Crystal record: CuCr2SnO6 (R3)

This crystal was derived from MnCr2SnO6 (R3) by replacing Mn by Cu.

How was it computed?
VASP relaxed the cell in r2SCAN, with PBE PAW potentials (O, Cr, Cu, Sn_d), a 520 eV cutoff, Gaussian smearing of 0.1 eV. That geometry also served for TPSS (VASP). A copy was also relaxed with PBEsol (VASP) and the machine-learned potential SevenNet-0.

Computing times, on virtual CPUs of a shared AMD EPYC server
Method | k-points | One run
r2SCAN (VASP) | 8×8×8 | not given
r2SCAN (GPAW) | 8×8×8 | 21 min on 8 CPUs
PBEsol (VASP) | 8×8×8 | not given
TPSS (VASP) | 8×8×8 | not given
HSE06 (VASP) | 4×4×4 | not given
SevenNet-0 | n/a | under 1 s on 1 CPU
One run is the wall time to compute the 10-atom cell from scratch, at fixed geometry with those k-points, plus any analysis of its bands, orbitals and charges, which differs between methods.

The density of states is a broadened average over interpolated bands, and can be 20% or more from the value at the Fermi level itself. Bulk CuCr2SnO6 was computed with one antiparallel order, which can lower its symmetry. At its relaxed geometry under PBEsol, the parallel order ends within 15 meV per magnetic atom, so the true order is left open.

Where are the atoms?
The crystal is trigonal, R3 (No. 146, hexagonal axes), with a = 5.129 Å, c = 13.752 Å. Its sites are O 9b (0.3136, 0.0205, 0.1187), 9b (0.3081, 0.3552, 0.2837); Cr 3a (0, 0, 0.2146), 3a (0, 0, 0.7138); Cu 3a (0, 0, 0.0057); Sn 3a (0, 0, 0.5090).

What is known of its stability?
At 0 K, SevenNet-0 finds no imaginary vibration in a supercell of 80 atoms.

What does the calculation predict?
Property | r2SCAN | PBEsol | SevenNet-0 | TPSS
Formation energy (eV/atom) | −1.830 | −1.578 | n/a | n/a
Spin moment per atom (μB) | 0.50 | 0.50 | n/a | 0.61
Volume per atom (Å³) | 10.44 | 10.27 | 11.05 | n/a
Bulk modulus (GPa) | n/a | n/a | 130 | n/a
Density of states at E_F (states/eV per atom) | 0.53 | 0.51 | n/a | 0.86

It has no band gap in r2SCAN, and the states at the Fermi level are mainly Cu d. PBEsol+DMFT in the program w2dynamics has no result, as its self-consistent loop didn't settle.